Relaxed structures: TaNbN2

The Nb and Ta atoms of TaNbN2 were arranged in different patterns on the sites that they share. All patterns used one cell of 12 atoms with 6 of these sites, and the atoms and the lattice relaxed.

TaNbN2 (P-6), relaxed in PBE (VASP):
{"group": "P-6", "cell": {"a": 5.12, "c": 5.782}, "sites": [["N", "6l", 0.3313, 0.0023, 0.2504], ["Nb", "1c", "1/3", "2/3", 0], ["Nb", "1d", "1/3", "2/3", 0.5], ["Nb", "1e", "2/3", "1/3", 0], ["Ta", "1a", 0, 0, 0], ["Ta", "1b", 0, 0, 0.5], ["Ta", "1f", "2/3", "1/3", 0.5]]}
